Relaxed structures: NaBaNbBiO6

Hydrostatic pressure was applied to NaBaNbBiO6. The atoms and the lattice relaxed at each pressure.

NaBaNbBiO6 (F-43m), unstable to distortion according to a learned potential, relaxed in r2SCAN (VASP):
{"group": "F-43m", "cell": {"a": 8.37}, "sites": [["Ba", "4d", 0.25, 0.25, 0.75], ["Bi", "4a", 0, 0, 0], ["Na", "4c", 0.25, 0.25, 0.25], ["Nb", "4b", 0, 0, 0.5], ["O", "24f", 0, 0, 0.2635]]}

NaBaNbBiO6 (F-43m), unstable to distortion according to a learned potential, relaxed in PBEsol (Quantum ESPRESSO):
{"group": "F-43m", "cell": {"a": 8.353}, "sites": [["Ba", "4d", 0.25, 0.25, 0.75], ["Bi", "4a", 0, 0, 0], ["Na", "4c", 0.25, 0.25, 0.25], ["Nb", "4b", 0, 0, 0.5], ["O", "24f", 0, 0, 0.2639]]}

NaBaNbBiO6 (F-43m), unstable to distortion according to a learned potential, relaxed in PBE (VASP):
{"group": "F-43m", "cell": {"a": 8.477}, "sites": [["Ba", "4d", 0.25, 0.25, 0.75], ["Bi", "4a", 0, 0, 0], ["Na", "4c", 0.25, 0.25, 0.25], ["Nb", "4b", 0, 0, 0.5], ["O", "24f", 0, 0, 0.2631]]}

NaBaNbBiO6 (F-43m), at 4 GPa, relaxed in r2SCAN (VASP):
{"group": "F-43m", "cell": {"a": 8.296}, "sites": [["Ba", "4d", 0.25, 0.25, 0.75], ["Bi", "4a", 0, 0, 0], ["Na", "4c", 0.25, 0.25, 0.25], ["Nb", "4b", 0, 0, 0.5], ["O", "24f", 0, 0, 0.2629]]}

NaBaNbBiO6 (F-43m), at 4 GPa, relaxed in PBEsol (Quantum ESPRESSO):
{"group": "F-43m", "cell": {"a": 8.278}, "sites": [["Ba", "4d", 0.25, 0.25, 0.75], ["Bi", "4a", 0, 0, 0], ["Na", "4c", 0.25, 0.25, 0.25], ["Nb", "4b", 0, 0, 0.5], ["O", "24f", 0, 0, 0.2633]]}

NaBaNbBiO6 (F-43m), at 4 GPa, relaxed in PBE (VASP):
{"group": "F-43m", "cell": {"a": 8.395}, "sites": [["Ba", "4d", 0.25, 0.25, 0.75], ["Bi", "4a", 0, 0, 0], ["Na", "4c", 0.25, 0.25, 0.25], ["Nb", "4b", 0, 0, 0.5], ["O", "24f", 0, 0, 0.2624]]}

NaBaNbBiO6 (F-43m), at 8 GPa, relaxed in r2SCAN (VASP):
{"group": "F-43m", "cell": {"a": 8.232}, "sites": [["Ba", "4d", 0.25, 0.25, 0.75], ["Bi", "4a", 0, 0, 0], ["Na", "4c", 0.25, 0.25, 0.25], ["Nb", "4b", 0, 0, 0.5], ["O", "24f", 0, 0, 0.2625]]}

NaBaNbBiO6 (F-43m), at 8 GPa, relaxed in PBEsol (Quantum ESPRESSO):
{"group": "F-43m", "cell": {"a": 8.211}, "sites": [["Ba", "4d", 0.25, 0.25, 0.75], ["Bi", "4a", 0, 0, 0], ["Na", "4c", 0.25, 0.25, 0.25], ["Nb", "4b", 0, 0, 0.5], ["O", "24f", 0, 0, 0.2628]]}

NaBaNbBiO6 (F-43m), at 8 GPa, relaxed in PBE (VASP):
{"group": "F-43m", "cell": {"a": 8.323}, "sites": [["Ba", "4d", 0.25, 0.25, 0.75], ["Bi", "4a", 0, 0, 0], ["Na", "4c", 0.25, 0.25, 0.25], ["Nb", "4b", 0, 0, 0.5], ["O", "24f", 0, 0, 0.262]]}

NaBaNbBiO6 (F-43m), at 12 GPa, relaxed in r2SCAN (VASP):
{"group": "F-43m", "cell": {"a": 8.174}, "sites": [["Ba", "4d", 0.25, 0.25, 0.75], ["Bi", "4a", 0, 0, 0], ["Na", "4c", 0.25, 0.25, 0.25], ["Nb", "4b", 0, 0, 0.5], ["O", "24f", 0, 0, 0.2621]]}

NaBaNbBiO6 (F-43m), at 12 GPa, relaxed in PBEsol (Quantum ESPRESSO):
{"group": "F-43m", "cell": {"a": 8.153}, "sites": [["Ba", "4d", 0.25, 0.25, 0.75], ["Bi", "4a", 0, 0, 0], ["Na", "4c", 0.25, 0.25, 0.25], ["Nb", "4b", 0, 0, 0.5], ["O", "24f", 0, 0, 0.2624]]}

NaBaNbBiO6 (F-43m), at 12 GPa, relaxed in PBE (VASP):
{"group": "F-43m", "cell": {"a": 8.26}, "sites": [["Ba", "4d", 0.25, 0.25, 0.75], ["Bi", "4a", 0, 0, 0], ["Na", "4c", 0.25, 0.25, 0.25], ["Nb", "4b", 0, 0, 0.5], ["O", "24f", 0, 0, 0.2616]]}

NaBaNbBiO6 (F-43m), at 16 GPa, relaxed in r2SCAN (VASP):
{"group": "F-43m", "cell": {"a": 8.121}, "sites": [["Ba", "4d", 0.25, 0.25, 0.75], ["Bi", "4a", 0, 0, 0], ["Na", "4c", 0.25, 0.25, 0.25], ["Nb", "4b", 0, 0, 0.5], ["O", "24f", 0, 0, 0.2618]]}

NaBaNbBiO6 (F-43m), at 16 GPa, relaxed in PBEsol (Quantum ESPRESSO):
{"group": "F-43m", "cell": {"a": 8.1}, "sites": [["Ba", "4d", 0.25, 0.25, 0.75], ["Bi", "4a", 0, 0, 0], ["Na", "4c", 0.25, 0.25, 0.25], ["Nb", "4b", 0, 0, 0.5], ["O", "24f", 0, 0, 0.2621]]}

NaBaNbBiO6 (F-43m), at 16 GPa, relaxed in PBE (VASP):
{"group": "F-43m", "cell": {"a": 8.203}, "sites": [["Ba", "4d", 0.25, 0.25, 0.75], ["Bi", "4a", 0, 0, 0], ["Na", "4c", 0.25, 0.25, 0.25], ["Nb", "4b", 0, 0, 0.5], ["O", "24f", 0, 0, 0.2612]]}
